Relaxed structures: LaGaO3

In LaGaO3, one O atom in 18 was replaced by H or Br. All runs used one cell of 30 atoms, in which the atoms and the lattice relaxed.

H substituting for O in LaGaO3 (R-3c), 1 in 18, relaxed in PBEsol:
30
Lattice="-5.5627 0.0001 0 2.7814 -4.7584 0.0305 -0.0001 -0.0838 13.3662" pbc="T T T"
O -4.21 -1.088 0.941
O -2.348 -3.181 1.129
La 0.029 -3.181 1.129
O -1.428 -0.515 1.288
Ga -2.797 -1.591 2.23
O 1.402 -2.683 3.166
O -0.456 -4.765 3.385
La 2.731 -4.752 3.362
O -1.382 -2.088 3.526
Ga -0.009 -3.149 4.469
O 1.338 -4.203 5.457
O 0.46 -1.53 5.517
La -2.731 -1.546 5.556
O -1.403 -3.621 5.81
Ga -2.774 -4.778 6.715
O -1.362 -1.145 7.624
H -3.136 -3.224 7.812
La 0.002 -3.223 7.812
O -4.144 -0.542 7.97
Ga -2.774 -1.668 8.91
O -1.403 -2.825 9.815
La -5.512 -0.142 10.038
O -2.322 -0.158 10.077
O -4.225 -2.243 10.168
Ga -0.009 -3.297 11.156
O -1.382 -4.358 12.098
O -0.457 -1.681 12.24
La -2.832 -1.694 12.263
O 1.402 -3.763 12.459
Ga -0.016 -0.097 13.364

Br substituting for O in LaGaO3 (R-3c), 1 in 18, relaxed in PBEsol:
30
Lattice="-5.6544 0 0 2.8272 -4.8493 -0.0663 0 0.1822 13.8867" pbc="T T T"
Ga -2.817 -4.808 -0.021
O -4.279 -1.092 0.976
O -2.344 -3.218 1.113
La 0.065 -3.218 1.113
O -1.452 -0.494 1.316
Ga -2.817 -1.628 2.247
O 1.459 -2.751 3.145
La -0.017 -0.015 3.306
O -3.277 -0.041 3.408
O -1.346 -2.167 3.527
Ga 0.049 -3.292 4.495
O 1.499 -4.458 5.229
La -2.726 -1.594 5.455
O 0.556 -1.741 5.621
O -1.398 -3.82 5.852
Ga -0.011 -0.24 6.643
O -1.528 -1.077 7.616
Br -3.439 -3.127 8.056
La -0.54 -3.127 8.056
O -4.355 -0.327 8.563
Ga -2.838 -1.164 9.536
O -1.398 -2.433 10.261
O 0.556 -4.513 10.492
La -2.726 -4.659 10.657
O -4.155 -1.795 10.883
Ga 0.049 -2.961 11.617
O -1.346 -4.087 12.586
O -0.449 -1.363 12.771
La -2.844 -1.389 12.873
O 1.459 -3.503 12.968

Br substituting for O in LaGaO3 (R-3c), 1 in 18, relaxed in r2SCAN (doubtful: it relaxed to a cell whose proportions differ from the given one's by over 8%):
30
Lattice="-5.6651 0 0 2.8326 -4.745 -0.1047 0 0.2743 14.9064" pbc="T T T"
Ga -2.836 -4.683 -0.009
O -4.078 -0.814 0.97
O -2.466 -3.14 1.172
La -0.01 -3.14 1.172
O -1.245 -0.722 1.479
Ga -2.836 -1.598 2.354
O 1.245 -2.533 3.087
La -5.62 -0.007 3.407
O -3.165 -0.061 3.586
O -1.591 -2.372 3.741
Ga 0.042 -3.183 4.598
O 1.663 -4.032 5.312
O 0.483 -1.528 5.484
La -2.782 -1.584 5.675
O -1.244 -3.861 6.265
Ga -0.047 -0.155 6.681
O -1.408 -1.099 7.568
Br -3.515 -3.003 8.626
La -0.658 -3.003 8.626
O -4.241 -0.163 9.788
Ga -2.88 -1.107 10.675
O -1.244 -2.145 10.986
La -2.782 -4.423 11.576
O 0.483 -4.479 11.767
O -4.003 -1.975 11.939
Ga 0.042 -2.824 12.654
O -1.591 -3.634 13.51
O -0.332 -1.201 13.77
La -2.787 -1.255 13.949
O 1.245 -3.474 14.164
